Rb2FeBr5 (I4mm)

This crystal was derived from Rb2NiBr5 (I4mm) by replacing Ni by Fe.

Structure relaxed by r2SCAN in the program VASP. Also run on that structure: the hybrid HSE06 (VASP). Relaxed separately: PBEsol (VASP).

Computing times, on virtual CPUs of a shared Intel Xeon server
Method | k-points | One run
r2SCAN (VASP) | 7×7×7 | not given
r2SCAN (GPAW) | 7×7×7 | 16 min on 8 CPUs
PBEsol (VASP) | 7×7×7 | not given
TM (VASP) | 7×7×7 | not given
HSE06 (VASP) | 6×6×6 | not given
PBE0-1/3 (VASP) | 2×2×2 | not given
One run is the wall time to compute the 8-atom cell from scratch, at fixed geometry with those k-points, plus any analysis of its bands, orbitals and charges, which differs between methods. HSE06 (VASP) takes its exact exchange from every second k-point along each axis. Semilocal runs correct the energies, forces and stresses of PBE0-1/3 (VASP) for a coarse k-mesh, and a single run's time leaves them out.

The formation energy's elemental references include the Br2 molecule. Bulk Rb2FeBr5 was computed with parallel spins. At its relaxed geometry under PBEsol, one antiparallel start ends about 75 meV per magnetic atom lower, so the moment, gap and stability given are not the ground state's.

data_Rb2FeBr5
_symmetry_space_group_name_H-M 'I4mm'
_symmetry_Int_Tables_number 107
_cell_length_a 7.814
_cell_length_b 7.814
_cell_length_c 9.589
_cell_angle_alpha 90
_cell_angle_beta 90
_cell_angle_gamma 90
loop_
_atom_site_label
_atom_site_fract_x
_atom_site_fract_y
_atom_site_fract_z
Fe1 0 0 0.796
Br1 0 0 0.039
Br2 0.2777 0.2777 0.2424
Rb1 0 0.5 0.4968

Fe has 5 Br at 2.33 to 2.51 Å.

Band gap (eV): r2SCAN gives 1.17, HSE06 gives 2.48, PBEsol gives 0.29
Formation energy (eV/atom): r2SCAN gives −1.491, PBEsol gives −1.239
Spin moment per atom (μB): r2SCAN gives 0.63, HSE06 gives 0.62, PBEsol gives 0.62
Volume per atom (Å³): r2SCAN gives 36.60, PBEsol gives 35.00

In r2SCAN the valence edge is mainly Br p and Fe d; the conduction edge is mainly Fe d. PBE0-1/3 typically makes a semiconductor's gap 1.1 eV too wide. The hybrid PBE0-1/3 in the program VASP disagrees on the band gap, giving 4.09 eV. PBEsol+DMFT in the program w2dynamics has no result, as it moved more charge than its fixed density allows.

At 0 K, the machine-learned potential PET-OMat-S finds no imaginary vibration in a supercell of 64 atoms.